Relaxed structures: ZrNbW4

In ZrNbW4, one Zr atom in 4 was replaced by Sc, Hf or Ta. All runs used one cell of 24 atoms, in which the atoms and the lattice relaxed.

ZrNbW4 (F-43m), relaxed in PBEsol:
{"group": "F-43m", "cell": {"a": 7.507}, "sites": [["Nb", "4d", 0.25, 0.25, 0.75], ["W", "16e", 0.1249, 0.1249, 0.3751], ["Zr", "4a", 0, 0, 0]]}

ZrNbW4 (F-43m), relaxed in HSE06:
{"group": "F-43m", "cell": {"a": 7.537}, "sites": [["Nb", "4d", 0.25, 0.25, 0.75], ["W", "16e", 0.1249, 0.1249, 0.3751], ["Zr", "4a", 0, 0, 0]]}

Sc substituting for Zr in ZrNbW4 (F-43m), 1 in 4, relaxed in r2SCAN:
{"group": "P-43m", "cell": {"a": 7.547}, "sites": [["Nb", "4e", 0.2485, 0.2485, 0.7515], ["Sc", "1a", 0, 0, 0], ["W", "4e", 0.375, 0.375, 0.375], ["W", "12i", 0.1247, 0.1247, 0.3747], ["Zr", "3c", 0, 0.5, 0.5]]}

Sc substituting for Zr in ZrNbW4 (F-43m), 1 in 4, relaxed in PBEsol:
{"group": "P-43m", "cell": {"a": 7.501}, "sites": [["Nb", "4e", 0.2485, 0.2485, 0.7515], ["Sc", "1a", 0, 0, 0], ["W", "4e", 0.3751, 0.3751, 0.3751], ["W", "12i", 0.1247, 0.1247, 0.3747], ["Zr", "3c", 0, 0.5, 0.5]]}

Sc substituting for Zr in ZrNbW4 (F-43m), 1 in 4, relaxed in HSE06:
{"group": "P-43m", "cell": {"a": 7.532}, "sites": [["Nb", "4e", 0.2485, 0.2485, 0.7515], ["Sc", "1a", 0, 0, 0], ["W", "4e", 0.375, 0.375, 0.375], ["W", "12i", 0.1248, 0.1248, 0.3747], ["Zr", "3c", 0, 0.5, 0.5]]}

Hf substituting for Zr in ZrNbW4 (F-43m), 1 in 4, relaxed in r2SCAN:
{"group": "P-43m", "cell": {"a": 7.547}, "sites": [["Hf", "1a", 0, 0, 0], ["Nb", "4e", 0.2493, 0.2493, 0.7507], ["W", "4e", 0.375, 0.375, 0.375], ["W", "12i", 0.1246, 0.1246, 0.3746], ["Zr", "3c", 0, 0.5, 0.5]]}

Hf substituting for Zr in ZrNbW4 (F-43m), 1 in 4, relaxed in PBEsol:
{"group": "P-43m", "cell": {"a": 7.503}, "sites": [["Hf", "1a", 0, 0, 0], ["Nb", "4e", 0.2493, 0.2493, 0.7507], ["W", "4e", 0.375, 0.375, 0.375], ["W", "12i", 0.1246, 0.1246, 0.3747], ["Zr", "3c", 0, 0.5, 0.5]]}

Hf substituting for Zr in ZrNbW4 (F-43m), 1 in 4, relaxed in HSE06:
{"group": "P-43m", "cell": {"a": 7.533}, "sites": [["Hf", "1a", 0, 0, 0], ["Nb", "4e", 0.2494, 0.2494, 0.7506], ["W", "4e", 0.375, 0.375, 0.375], ["W", "12i", 0.1247, 0.1247, 0.3748], ["Zr", "3c", 0, 0.5, 0.5]]}

Ta substituting for Zr in ZrNbW4 (F-43m), 1 in 4, relaxed in r2SCAN:
{"group": "P-43m", "cell": {"a": 7.532}, "sites": [["Nb", "4e", 0.2494, 0.2494, 0.7506], ["Ta", "1a", 0, 0, 0], ["W", "4e", 0.3746, 0.3746, 0.3746], ["W", "12i", 0.124, 0.124, 0.3738], ["Zr", "3c", 0, 0.5, 0.5]]}

Ta substituting for Zr in ZrNbW4 (F-43m), 1 in 4, relaxed in PBEsol:
{"group": "P-43m", "cell": {"a": 7.489}, "sites": [["Nb", "4e", 0.2491, 0.2491, 0.7509], ["Ta", "1a", 0, 0, 0], ["W", "4e", 0.3746, 0.3746, 0.3746], ["W", "12i", 0.1241, 0.1241, 0.3739], ["Zr", "3c", 0, 0.5, 0.5]]}

Ta substituting for Zr in ZrNbW4 (F-43m), 1 in 4, relaxed in HSE06:
{"group": "P-43m", "cell": {"a": 7.517}, "sites": [["Nb", "4e", 0.2499, 0.2499, 0.7501], ["Ta", "1a", 0, 0, 0], ["W", "4e", 0.3746, 0.3746, 0.3746], ["W", "12i", 0.1241, 0.1241, 0.3739], ["Zr", "3c", 0, 0.5, 0.5]]}
